Relaxed structures from a DFT study of Nb on Zn's site in ZnO (P63mc)

They can include metastable forms and reference structures, such as a clean host or a free molecule. Learned potentials proposed many of the starting structures, and made any amorphous part.

A periodic cell (NbO36Zn35, charge +3), relaxed in r2SCAN:
72
Lattice="9.7064 0 0 4.8532 8.406 0 0 0 10.4233" pbc="T T T"
Zn 3.353 1.919 0.029
Zn 6.367 1.915 0.024
Zn 11.429 4.743 0.03
Zn 8.009 4.752 0.036
Zn 6.503 7.358 0.033
Zn 12.931 7.352 0.025
Zn 9.719 7.479 0.021
O 9.71 1.867 1.817
O 4.857 4.67 1.948
O 3.221 1.867 1.966
O 6.489 1.865 1.964
O 8.1 4.655 1.972
O 11.32 4.653 1.967
O 6.467 7.485 1.97
O 9.708 7.47 1.979
O 12.951 7.484 1.964
Zn 4.852 0.926 2.619
Zn 3.254 3.742 2.625
Zn 6.454 3.739 2.623
Zn 4.853 6.518 2.622
Zn 8.095 6.539 2.627
Zn 11.318 6.537 2.62
Zn 1.726 0.871 2.704
Zn 7.981 0.868 2.703
Zn 9.71 3.857 2.705
O 1.611 0.942 4.625
O 4.86 0.939 4.574
O 8.109 0.945 4.624
O 3.246 3.74 4.579
O 6.477 3.739 4.577
O 9.712 3.725 4.627
O 4.861 6.541 4.577
O 8.098 6.542 4.582
O 11.334 6.54 4.575
Zn 3.266 1.887 5.203
Zn 6.454 1.888 5.208
Zn 4.864 4.675 5.208
Zn 8.069 4.686 5.211
Zn 11.359 4.686 5.205
Zn 6.476 7.446 5.21
Zn 12.951 7.447 5.208
Zn 9.721 7.48 5.199
Zn 9.716 1.872 5.258
O 3.246 1.877 7.19
O 6.462 1.876 7.194
O 4.857 4.67 7.184
O 8.08 4.67 7.199
O 11.339 4.669 7.192
O 6.471 7.46 7.197
O 9.71 7.47 7.171
O 12.947 7.456 7.194
O 9.705 1.864 7.311
Zn 1.667 0.908 7.657
Zn 8.039 0.902 7.658
Zn 9.71 3.785 7.656
Zn 4.852 0.917 7.776
Zn 3.253 3.742 7.791
Zn 6.458 3.74 7.795
Zn 4.855 6.521 7.792
Zn 8.104 6.542 7.778
Zn 11.312 6.539 7.777
O 4.857 0.92 9.767
O 1.55 0.989 9.828
O 8.164 0.977 9.828
O 9.72 3.646 9.832
O 3.237 3.735 9.78
O 6.501 3.733 9.784
O 11.315 6.544 9.767
O 4.867 6.562 9.782
O 8.116 6.551 9.767
Nb 9.711 1.866 10.387
Zn 4.87 4.678 10.408

A periodic cell (NbO70Zn69, charge +3), relaxed in r2SCAN:
140
Lattice="9.7064 5.604 -5.2116 3.2355 11.208 5.2116 11.3242 -2.802 5.2116" pbc="T T T"
O 9.71 7.473 -3.412
O 8.108 4.685 -3.259
O 11.31 4.687 -3.246
Zn 6.472 3.724 -2.614
Zn 9.709 3.723 -2.581
Zn 7.987 6.477 -2.538
Zn 11.443 6.478 -2.529
O 16.16 3.723 -0.656
O 1.551 0.972 -0.606
O 6.475 3.741 -0.647
O 9.704 3.758 -0.622
O 12.929 3.752 -0.636
O 8.103 6.545 -0.627
O 14.552 6.549 -0.634
O 11.322 6.555 -0.618
O 9.722 9.327 -0.618
O 12.95 9.343 -0.61
O 11.332 12.127 -0.635
Zn 3.376 1.924 0.021
Zn 6.483 1.877 -0.009
Zn 9.685 1.891 -0.015
Zn 12.958 1.89 -0.023
Zn 4.876 4.681 -0.007
Zn 8.08 4.666 0.022
Zn 11.322 4.676 0.02
Zn 14.541 4.685 -0.016
Zn 17.653 4.714 0.014
Zn 6.465 7.464 0.021
Zn 9.707 7.471 0.04
Zn 12.953 7.488 0.039
Zn 16.15 7.495 0.012
Zn 8.094 10.266 0.019
Zn 11.344 10.274 0.039
Zn 14.567 10.277 0.042
Zn 12.949 13.039 0.012
O 4.828 -0.918 1.969
O 3.217 1.881 1.959
O 6.452 1.884 1.965
O 9.687 1.886 1.987
O 12.966 1.885 1.978
O 16.203 1.88 1.954
O 1.621 4.645 1.958
O 4.841 4.661 1.96
O 8.074 4.672 1.983
O 11.326 4.677 1.983
O 14.577 4.681 1.957
O 17.818 4.676 1.954
O 19.421 7.448 1.966
O 6.466 7.457 1.982
O 9.703 7.469 1.994
O 12.945 7.48 2.004
O 16.189 7.474 1.986
O 8.096 10.27 1.982
O 11.334 10.271 2.004
O 14.559 10.274 2.019
O 17.787 10.26 1.984
O 9.726 13.083 1.956
O 12.951 13.083 1.985
O 16.163 13.075 1.985
Zn 11.327 1 2.429
Zn 4.863 0.939 2.608
Zn 14.592 0.95 2.57
Zn 8.059 0.954 2.582
Zn 3.256 3.746 2.646
Zn 6.458 3.747 2.618
Zn 16.168 3.738 2.598
Zn 9.699 3.768 2.597
Zn 12.956 3.768 2.581
Zn 4.859 6.518 2.619
Zn 8.085 6.535 2.614
Zn 11.325 6.545 2.613
Zn 14.563 6.542 2.604
Zn 17.785 6.543 2.63
Zn 6.495 9.316 2.596
Zn 9.714 9.336 2.613
Zn 12.944 9.34 2.648
Zn 16.175 9.339 2.638
Zn 19.402 9.35 2.606
Zn 8.125 12.136 2.579
Zn 11.331 12.141 2.604
Zn 14.559 12.139 2.639
Zn 17.784 12.134 2.593
Zn 16.183 14.927 2.607
Zn 21.039 6.669 2.684
O 9.774 -1.831 4.601
O 8.089 0.93 4.572
O 11.325 0.855 4.605
O 14.554 0.929 4.556
O 6.47 3.741 4.591
O 9.708 3.747 4.575
O 12.939 3.746 4.561
O 16.184 3.733 4.565
O 4.859 6.532 4.591
O 8.092 6.539 4.586
O 11.325 6.538 4.589
O 14.567 6.531 4.582
O 17.814 6.522 4.589
O 3.234 9.339 4.57
O 6.483 9.333 4.575
O 9.709 9.339 4.589
O 12.95 9.343 4.646
O 16.18 9.332 4.637
O 19.423 9.318 4.575
O 8.097 12.132 4.561
O 11.323 12.149 4.583
O 14.555 12.146 4.638
O 17.787 12.135 4.575
O 21.014 12.131 4.555
Nb 11.324 -0.936 5.144
Zn 9.586 1.96 5.242
Zn 13.062 1.959 5.232
Zn 8.074 4.689 5.218
Zn 11.324 4.681 5.206
Zn 14.575 4.673 5.202
Zn 6.481 7.448 5.219
Zn 12.947 7.449 5.192
Zn 16.188 7.439 5.195
Zn 9.706 7.471 5.203
Zn 4.874 10.12 5.242
Zn 21.036 10.248 5.195
Zn 8.099 10.266 5.205
Zn 11.309 10.288 5.194
Zn 14.568 10.277 5.223
Zn 17.824 10.272 5.186
Zn 22.619 12.927 5.226
Zn 19.397 13.064 5.189
O 11.327 4.637 7.181
O 14.566 4.643 7.177
O 12.94 7.441 7.197
O 16.183 7.444 7.197
O 9.696 7.465 7.184
O 11.298 10.288 7.199
O 17.822 10.283 7.188
O 14.562 10.275 7.316
Zn 12.884 9.305 7.631
Zn 16.237 9.307 7.641
Zn 12.954 3.738 7.819
Zn 11.297 6.508 7.783
Zn 14.562 6.501 7.791
Zn 9.67 9.33 7.784

A periodic cell (NbO36Zn35, charge +3), relaxed in HSE06:
72
Lattice="9.7064 0 0 4.8532 8.406 0 0 0 10.4233" pbc="T T T"
Zn 3.353 1.92 0.029
Zn 6.369 1.918 0.028
Zn 8 4.746 0.029
Zn 11.43 4.743 0.029
Zn 6.495 7.353 0.028
Zn 12.935 7.355 0.028
Zn 9.715 7.475 0.015
O 9.708 1.866 1.812
O 4.858 4.67 1.946
O 3.226 1.868 1.967
O 6.486 1.868 1.967
O 8.099 4.659 1.965
O 11.321 4.657 1.967
O 6.469 7.482 1.965
O 9.71 7.471 1.973
O 12.952 7.481 1.967
Zn 4.856 0.923 2.62
Zn 3.257 3.745 2.623
Zn 6.457 3.745 2.623
Zn 4.857 6.518 2.623
Zn 8.1 6.541 2.622
Zn 11.319 6.54 2.62
Zn 1.735 0.866 2.696
Zn 7.971 0.863 2.7
Zn 9.709 3.867 2.697
O 1.615 0.943 4.619
O 4.86 0.938 4.577
O 8.103 0.94 4.621
O 3.245 3.74 4.579
O 6.477 3.74 4.58
O 9.714 3.726 4.62
O 4.862 6.539 4.58
O 8.094 6.54 4.578
O 11.332 6.54 4.577
Zn 3.268 1.889 5.207
Zn 6.453 1.89 5.208
Zn 9.711 1.869 5.238
Zn 4.861 4.673 5.209
Zn 8.069 4.686 5.207
Zn 11.36 4.685 5.207
Zn 6.476 7.445 5.207
Zn 12.953 7.442 5.208
Zn 9.714 7.475 5.198
O 3.247 1.874 7.196
O 6.465 1.874 7.197
O 4.858 4.67 7.188
O 8.084 4.674 7.197
O 11.338 4.673 7.196
O 6.474 7.461 7.197
O 9.711 7.472 7.175
O 12.947 7.459 7.197
O 9.708 1.865 7.296
Zn 1.664 0.908 7.648
Zn 8.046 0.906 7.648
Zn 9.71 3.784 7.646
Zn 4.855 0.917 7.787
Zn 3.253 3.743 7.795
Zn 6.462 3.743 7.796
Zn 4.857 6.522 7.796
Zn 8.106 6.545 7.785
Zn 11.313 6.543 7.787
O 4.86 0.924 9.781
O 1.544 0.99 9.835
O 8.172 0.981 9.835
O 9.719 3.64 9.835
O 3.232 3.732 9.787
O 6.493 3.731 9.788
O 8.109 6.547 9.778
O 11.321 6.545 9.781
O 4.862 6.557 9.788
Nb 9.711 1.867 10.387
Zn 4.862 4.673 10.403

A periodic cell (NbO36Zn35, charge +2, net moment 1 μB), relaxed in HSE06:
72
Lattice="9.7064 0 0 4.8532 8.406 0 0 0 10.4233" pbc="T T T"
Zn 3.338 1.933 0.045
Zn 6.373 1.931 0.045
Zn 8.069 4.713 0.015
Zn 11.378 4.708 0.02
Zn 6.519 7.406 0.02
Zn 12.916 7.384 0.026
Zn 9.716 7.484 0.006
O 9.703 1.826 1.83
O 3.231 1.871 1.993
O 6.479 1.869 1.993
O 8.112 4.65 1.968
O 11.315 4.646 1.973
O 4.862 4.677 1.954
O 6.481 7.478 1.969
O 9.713 7.471 1.972
O 12.942 7.472 1.975
Zn 4.853 0.921 2.627
Zn 6.467 3.749 2.618
Zn 9.71 3.741 2.644
Zn 3.256 3.75 2.618
Zn 4.861 6.531 2.615
Zn 8.105 6.529 2.613
Zn 11.314 6.524 2.616
Zn 1.663 0.902 2.659
Zn 8.037 0.894 2.667
O 1.611 0.944 4.611
O 4.86 0.936 4.59
O 8.108 0.941 4.616
O 3.253 3.746 4.581
O 6.477 3.744 4.581
O 9.713 3.705 4.604
O 4.864 6.543 4.58
O 8.1 6.539 4.577
O 11.33 6.536 4.58
Zn 3.257 1.888 5.197
Zn 6.463 1.887 5.199
Zn 4.866 4.679 5.215
Zn 8.088 4.676 5.193
Zn 11.346 4.672 5.189
Zn 6.482 7.457 5.202
Zn 9.716 7.475 5.205
Zn 12.949 7.451 5.201
Zn 9.713 1.86 5.272
O 3.25 1.883 7.185
O 6.464 1.88 7.188
O 4.863 4.681 7.196
O 8.089 4.673 7.18
O 11.34 4.67 7.174
O 6.481 7.466 7.191
O 9.713 7.478 7.184
O 12.942 7.46 7.191
O 9.705 1.853 7.336
Zn 1.684 0.907 7.715
Zn 8.027 0.898 7.711
Zn 9.716 3.79 7.714
Zn 4.855 0.931 7.8
Zn 3.252 3.749 7.805
Zn 6.47 3.746 7.804
Zn 4.859 6.539 7.803
Zn 8.107 6.538 7.789
Zn 11.316 6.532 7.792
O 4.857 0.939 9.789
O 1.658 0.996 9.821
O 8.05 0.962 9.842
O 9.736 3.684 9.774
O 3.251 3.76 9.794
O 6.494 3.754 9.793
O 8.113 6.539 9.779
O 11.316 6.534 9.782
O 4.868 6.596 9.795
Nb 9.693 1.801 10.276
Zn 4.873 4.707 10.408

A periodic cell (NbO36Zn35, charge +3), relaxed in DD-RSH-CAM:
72
Lattice="9.7064 0 0 4.8532 8.406 0 0 0 10.4233" pbc="T T T"
Zn 3.351 1.921 0.03
Zn 6.371 1.919 0.028
Zn 7.999 4.743 0.029
Zn 11.429 4.741 0.03
Zn 6.492 7.354 0.029
Zn 12.937 7.356 0.029
Zn 9.714 7.474 0.011
O 9.708 1.865 1.799
O 4.858 4.67 1.948
O 3.229 1.867 1.968
O 6.484 1.868 1.968
O 8.098 4.662 1.966
O 11.322 4.66 1.968
O 6.471 7.48 1.966
O 9.71 7.471 1.973
O 12.951 7.479 1.968
Zn 4.856 0.923 2.621
Zn 3.256 3.746 2.622
Zn 6.458 3.745 2.623
Zn 4.857 6.518 2.623
Zn 8.101 6.542 2.622
Zn 11.319 6.542 2.621
Zn 1.737 0.866 2.691
Zn 7.97 0.863 2.695
Zn 9.709 3.868 2.692
O 1.616 0.942 4.617
O 4.86 0.937 4.578
O 8.102 0.939 4.618
O 3.245 3.74 4.58
O 6.476 3.74 4.581
O 9.714 3.727 4.617
O 4.861 6.538 4.581
O 8.094 6.539 4.579
O 11.332 6.539 4.578
Zn 3.268 1.888 5.206
Zn 6.452 1.889 5.207
Zn 9.711 1.869 5.23
Zn 4.861 4.673 5.21
Zn 8.069 4.685 5.206
Zn 11.359 4.685 5.206
Zn 6.476 7.445 5.206
Zn 12.952 7.442 5.207
Zn 9.713 7.474 5.2
O 3.246 1.872 7.196
O 6.466 1.873 7.197
O 4.858 4.67 7.191
O 8.085 4.674 7.196
O 11.336 4.673 7.196
O 6.475 7.463 7.196
O 9.711 7.472 7.18
O 12.946 7.461 7.197
O 9.709 1.866 7.289
Zn 1.661 0.91 7.644
Zn 8.05 0.909 7.645
Zn 9.71 3.78 7.642
Zn 4.856 0.92 7.789
Zn 3.252 3.742 7.795
Zn 6.464 3.743 7.796
Zn 4.858 6.524 7.796
Zn 8.104 6.544 7.787
Zn 11.315 6.543 7.789
O 4.86 0.927 9.787
O 1.534 0.994 9.839
O 8.183 0.987 9.838
O 9.718 3.63 9.838
O 3.232 3.732 9.791
O 6.491 3.731 9.792
O 8.105 6.545 9.784
O 11.323 6.545 9.786
O 4.861 6.555 9.792
Nb 9.712 1.869 10.387
Zn 4.861 4.672 10.404

A periodic cell (NbO36Zn35, charge +2, net moment 1 μB), relaxed in DD-RSH-CAM:
72
Lattice="9.7064 0 0 4.8532 8.406 0 0 0 10.4233" pbc="T T T"
Zn 3.34 1.931 0.044
Zn 6.371 1.928 0.046
Zn 8.063 4.715 0.015
Zn 11.379 4.709 0.022
Zn 6.517 7.4 0.022
Zn 12.915 7.382 0.029
Zn 9.716 7.482 0.005
O 9.705 1.83 1.838
O 3.233 1.871 1.993
O 6.479 1.87 1.994
O 11.318 4.649 1.975
O 4.863 4.678 1.955
O 8.11 4.653 1.969
O 6.482 7.478 1.972
O 9.713 7.472 1.971
O 12.943 7.472 1.979
Zn 4.855 0.922 2.624
Zn 3.256 3.75 2.616
Zn 6.467 3.749 2.616
Zn 9.71 3.75 2.639
Zn 4.862 6.531 2.614
Zn 8.107 6.531 2.612
Zn 11.314 6.527 2.615
Zn 1.667 0.903 2.657
Zn 8.037 0.895 2.663
O 1.61 0.944 4.612
O 4.86 0.934 4.588
O 8.108 0.941 4.616
O 3.251 3.744 4.581
O 6.477 3.743 4.582
O 9.714 3.705 4.602
O 4.863 6.543 4.581
O 8.099 6.537 4.579
O 11.329 6.536 4.58
Zn 3.258 1.886 5.197
Zn 6.461 1.885 5.198
Zn 4.864 4.678 5.214
Zn 8.088 4.675 5.194
Zn 11.345 4.673 5.191
Zn 6.481 7.457 5.201
Zn 9.715 7.474 5.205
Zn 12.948 7.451 5.2
Zn 9.712 1.861 5.271
O 3.251 1.883 7.185
O 6.465 1.881 7.189
O 4.863 4.681 7.197
O 8.09 4.673 7.182
O 11.34 4.67 7.178
O 6.482 7.467 7.192
O 9.714 7.477 7.186
O 12.944 7.461 7.192
O 9.707 1.852 7.338
Zn 1.685 0.909 7.711
Zn 8.028 0.901 7.705
Zn 9.715 3.788 7.712
Zn 4.856 0.932 7.795
Zn 3.252 3.749 7.804
Zn 6.471 3.748 7.802
Zn 4.861 6.539 7.802
Zn 8.106 6.538 7.787
Zn 11.318 6.534 7.789
O 4.857 0.936 9.787
O 1.659 0.99 9.821
O 8.051 0.962 9.84
O 9.732 3.689 9.776
O 3.248 3.757 9.794
O 6.492 3.752 9.794
O 8.113 6.539 9.778
O 11.316 6.534 9.781
O 4.865 6.593 9.796
Nb 9.697 1.801 10.288
Zn 4.87 4.704 10.408
